Relaxed structures: TiO2

In TiO2, every O atom was replaced by S or Se. Each began in the structure of TiO2, and the atoms and the lattice relaxed within its symmetry.

TiS2 (P42/mnm), relaxed in r2SCAN+rVV10 (VASP):
{"group": "P4_2/mnm", "cell": {"a": 5.842, "c": 3.419}, "sites": [["S", "4f", 0.1981, 0.8019, 0.5], ["Ti", "2a", 0, 0, 0]]}

TiSe2 (P42/mnm), unstable to distortion according to a learned potential, relaxed in AM05 (VASP):
{"group": "P4_2/mnm", "cell": {"a": 6.17, "c": 3.462}, "sites": [["Se", "4f", 0.2018, 0.7982, 0.5], ["Ti", "2a", 0, 0, 0]]}

TiSe2 (P42/mnm), unstable to distortion according to a learned potential, relaxed in r2SCAN+rVV10 (VASP):
{"group": "P4_2/mnm", "cell": {"a": 6.16, "c": 3.563}, "sites": [["Se", "4f", 0.1995, 0.8005, 0.5], ["Ti", "2a", 0, 0, 0]]}

TiSe2 (P42/mnm), unstable to distortion according to a learned potential, relaxed in LDA (CP2K):
{"group": "P4_2/mnm", "cell": {"a": 6.104, "c": 3.437}, "sites": [["Se", "4f", 0.2025, 0.7975, 0.5], ["Ti", "2a", 0, 0, 0]]}
